Relaxed structures: YTiSi

The amount of Al in YTiSi was varied, by putting it in place of one Si atom in cells of 24 and 12 atoms. In each cell the atoms and the lattice relaxed.

Al substituting for Si in YTiSi (P4/nmm), 12.5% Al, relaxed in PBEsol (VASP):
{"group": "I4mm", "cell": {"a": 8.006, "c": 15.09}, "sites": [["Al", "2a", 0, 0, 0.6271], ["Si", "2a", 0, 0, 0.1337], ["Si", "4b", 0, 0.5, 0.1312], ["Si", "8c", 0.2494, 0.2494, 0.8689], ["Ti", "8d", 0, 0.2504, 0.2511], ["Ti", "8d", 0, 0.2524, 0.7503], ["Y", "2a", 0, 0, 0.4197], ["Y", "2a", 0, 0, 0.921], ["Y", "4b", 0, 0.5, 0.4228], ["Y", "8c", 0.2446, 0.2446, 0.0774]]}

Al substituting for Si in YTiSi (P4/nmm), 25% Al, relaxed in PBEsol (VASP):
12
Lattice="-4.0162 4.0162 0 -4.0162 -4.0162 0 4.0162 0 7.5775" pbc="T T T"
Ti -4.016 -3.997 0.021
Ti -6.005 -2.008 0.021
Ti -2.028 -2.008 0.021
Ti -4.016 -0.02 0.021
Si -6.024 0 1.802
Si -2.008 0 1.802
Y -4.016 -2.008 2.573
Y -4.016 2.008 2.61
Y -2.008 0 4.957
Y 2.008 0 4.957
Al 0 2.008 5.748
Si 0 -2.008 5.776
